Computed properties of HfTiCSb (P63mc)

HfTiCSb was built from HfZrCSb (P63mc) by replacing Zr by Ti.

The geometry is from r2SCAN (our DFT code, 500 eV cutoff) under symmetry constraints. Values from the hybrid HSE06 (our DFT code) follow a separate relaxation.

Computing times, on virtual CPUs of a shared AMD EPYC server
Method | k-points | One run
r2SCAN (our DFT code) | 12×12×3 | 58 s on 1 CPU
r2SCAN+rVV10 (VASP) | 12×12×3 | not given
HSE06 (our DFT code) | 10×10×3 | 54 s on 6 CPUs
HISS+SOC (our DFT code) | 10×10×3 | 4.5 min on 16 CPUs
PBEsol+DMFT (w2dynamics) | 14×14×4 | not given
One run is the wall time to compute the 8-atom cell from scratch, at fixed geometry with those k-points, plus any analysis of its bands, orbitals and charges, which differs between methods. DMFT's k-points and times are for primitive cells, which can have fewer atoms, and one run covers its bands and all the iterations of its loop.

The formation energy's elemental references include diamond-cubic C. The resistivity is only the part that phonons cause in a perfect, ordered crystal, by the Boltzmann equation with harmonic phonons and no thermal expansion. In tests, half of 74 compounds measured 1.1 to 2 times r2SCAN's value, or 1.2 to 2.1 times PBEsol's, in part from their defects. A quarter measured more, carbides often several times as much, and a few about a third less than was computed. Spin-orbit coupling is left out, and can matter with Hf: in tests with Ta, W, Re, Ir and Pt, leaving it out put the resistivity 4 to 36% low. The mean over directions is the inverse of the mean conductivity, and is near a polycrystal's value. HSE06 tends to make a metal's bands too wide and its moments too large, so a GGA is often nearer to measurement.

The crystal is hexagonal (P63mc). Its primitive cell in POSCAR format:
HfTiCSb
1.0
3.3367 0 0
-1.6684 2.8897 0
0 0 13.396
C Ti Sb Hf
2 2 2 2
Direct
0 0 0.4085
0 0 0.9085
0.3333 0.6667 0.3285
0.6667 0.3333 0.8285
0.3333 0.6667 0.67
0.6667 0.3333 0.17
0.3333 0.6667 0.9986
0.6667 0.3333 0.4986

At 0 K, r2SCAN finds no imaginary vibration in a supercell of 256 atoms.

Formation energy (eV/atom): r2SCAN gives −0.817, HSE06 gives −0.808
Volume per atom (Å³): r2SCAN gives 16.15, HSE06 gives 15.97
Resistivity from phonons at 300 K (mean over directions), in μΩ cm: r2SCAN gives 28.3

It has no band gap in r2SCAN, and the states at the Fermi level are mainly Ti d and Hf d. It has none in HSE06 or HISS+SOC either. Dynamical mean-field theory (PBEsol+DMFT in w2dynamics; U = 3.7 eV and J = 0.57 eV on Ti d; a static U of 2 eV on Sb p) describes the paramagnet at 600 K. Such results depend on U and J, and some true Mott insulators stay metals. The paramagnet is a Fermi liquid. It has a mass enhancement of 1.1 and no large unscreened d moment.